CoNiCu4Al4 (Cm)

The starting structure is that of AlCu (C2/m), with 1/5 of the Cu replaced by Co and 1/5 of the Al replaced by Ni in one ordered arrangement.

Structure relaxed by r2SCAN in the program VASP. Relaxed separately: the machine-learned potential PET-OMat-S.

Computing times, on virtual CPUs of a shared Intel Xeon server
Method | k-points | One run
r2SCAN (VASP) | 8×8×8 | not given
r2SCAN (GPAW) | 8×8×8 | 13 min on 8 CPUs
MS1 (VASP) | 8×8×8 | not given
PET-OMat-S | n/a | under 1 s on 1 CPU
One run is the wall time to compute the 10-atom cell from scratch, at fixed geometry with those k-points, plus any analysis of its bands, orbitals and charges, which differs between methods.

The properties listed below are for a state with no moment on Co or Ni. The density of states is a broadened average over interpolated bands, and can be 20% or more from the value at the Fermi level itself. The k-mesh alone can make changes of about 3% in the density of states, so its trend here is hardly resolved.

data_CoNiCu4Al4
_symmetry_space_group_name_H-M 'Cm'
_symmetry_Int_Tables_number 8
_cell_length_a 11.583
_cell_length_b 4.009
_cell_length_c 6.668
_cell_angle_alpha 90
_cell_angle_beta 123.27
_cell_angle_gamma 90
loop_
_atom_site_label
_atom_site_fract_x
_atom_site_fract_y
_atom_site_fract_z
Al1 0.4904 0 0.4712
Al2 0.1646 0 0.8683
Al3 0.3862 0 0.7588
Al4 0.6344 0 0.2401
Co1 0.9085 0 0.5626
Ni1 0.8213 0 0.1413
Cu1 0.9962 0 0.0055
Cu2 0.2559 0 0.2975
Cu3 0.7439 0 0.7115
Cu4 0.0985 0 0.4432

Method | Formation energy (eV/atom) | Volume per atom (Å³) | Bulk modulus (GPa) | Density of states at E_F (states/eV per atom)
r2SCAN | −0.176 | 12.95 | n/a | 0.51
PET-OMat-S | −0.198 | 13.27 | 125 | n/a

It has no band gap in r2SCAN, and the states at the Fermi level are mainly Co d and Ni d. The force field EAM has no result, as it relaxes the parent to another structure.

At 0 K, PET-OMat-S finds no imaginary vibration in a supercell of 80 atoms.